Relaxed structures: TiMo6Al

A uniaxial stress strained TiMo6Al along [111]. Positive strain is tensile. The atoms and the rest of the lattice relaxed, so that the only stress is the imposed one.

TiMo6Al (Pm-3), relaxed in PBE (VASP):
{"group": "Pm-3", "cell": {"a": 5.004}, "sites": [["Al", "1b", 0.5, 0.5, 0.5], ["Mo", "6g", 0, 0.2498, 0.5], ["Ti", "1a", 0, 0, 0]]}

TiMo6Al (Pm-3), relaxed in RPBE (SIESTA):
{"group": "Pm-3", "cell": {"a": 5.038}, "sites": [["Al", "1b", 0.5, 0.5, 0.5], ["Mo", "6g", 0, 0.2498, 0.5], ["Ti", "1a", 0, 0, 0]]}

TiMo6Al (Pm-3), -3% uniaxial strain along [111], relaxed in PBE (VASP):
{"group": "R-3", "cell": {"a": 7.154, "c": 8.407}, "sites": [["Al", "3b", 0, 0, 0.5], ["Mo", "18f", 0.0003, 0.25, 0.2495], ["Ti", "3a", 0, 0, 0]]}

TiMo6Al (Pm-3), -3% uniaxial strain along [111], relaxed in RPBE (SIESTA):
{"group": "R-3", "cell": {"a": 7.203, "c": 8.464}, "sites": [["Al", "3b", 0, 0, 0.5], ["Mo", "18f", 0.0002, 0.2501, 0.2496], ["Ti", "3a", 0, 0, 0]]}

TiMo6Al (Pm-3), -1.5% uniaxial strain along [111], relaxed in PBE (VASP):
{"group": "R-3", "cell": {"a": 7.115, "c": 8.537}, "sites": [["Al", "3b", 0, 0, 0.5], ["Mo", "18f", 0.0001, 0.25, 0.2497], ["Ti", "3a", 0, 0, 0]]}

TiMo6Al (Pm-3), -1.5% uniaxial strain along [111], relaxed in RPBE (SIESTA):
{"group": "R-3", "cell": {"a": 7.163, "c": 8.595}, "sites": [["Al", "3b", 0, 0, 0.5], ["Mo", "18f", 0.0001, 0.25, 0.2497], ["Ti", "3a", 0, 0, 0]]}

TiMo6Al (Pm-3), +1.5% uniaxial strain along [111], relaxed in PBE (VASP):
{"group": "R-3", "cell": {"a": 7.04, "c": 8.797}, "sites": [["Al", "3b", 0, 0, 0.5], ["Mo", "18f", 0.0004, 0.7502, 0.7498], ["Ti", "3a", 0, 0, 0]]}

TiMo6Al (Pm-3), +1.5% uniaxial strain along [111], relaxed in RPBE (SIESTA):
{"group": "R-3", "cell": {"a": 7.089, "c": 8.857}, "sites": [["Al", "3b", 0, 0, 0.5], ["Mo", "18f", 0.0004, 0.7502, 0.7499], ["Ti", "3a", 0, 0, 0]]}

TiMo6Al (Pm-3), +3% uniaxial strain along [111], relaxed in PBE (VASP):
{"group": "R-3", "cell": {"a": 7.006, "c": 8.927}, "sites": [["Al", "3b", 0, 0, 0.5], ["Mo", "18f", 0.0007, 0.7503, 0.7496], ["Ti", "3a", 0, 0, 0]]}

TiMo6Al (Pm-3), +3% uniaxial strain along [111], relaxed in RPBE (SIESTA):
{"group": "R-3", "cell": {"a": 7.054, "c": 8.988}, "sites": [["Al", "3b", 0, 0, 0.5], ["Mo", "18f", 0.0008, 0.7504, 0.7497], ["Ti", "3a", 0, 0, 0]]}

TiMo6Al (Pm-3), +3% uniaxial strain along [111], other dimensions held, relaxed in PBE (VASP):
{"group": "R-3", "cell": {"a": 7.077, "c": 8.927}, "sites": [["Al", "3b", 0, 0, 0.5], ["Mo", "18f", 0.0007, 0.7504, 0.7498], ["Ti", "3a", 0, 0, 0]]}

TiMo6Al (Pm-3), +3% uniaxial strain along [111], other dimensions held, relaxed in RPBE (SIESTA):
{"group": "R-3", "cell": {"a": 7.125, "c": 8.988}, "sites": [["Al", "3b", 0, 0, 0.5], ["Mo", "18f", 0.0007, 0.7504, 0.7498], ["Ti", "3a", 0, 0, 0]]}
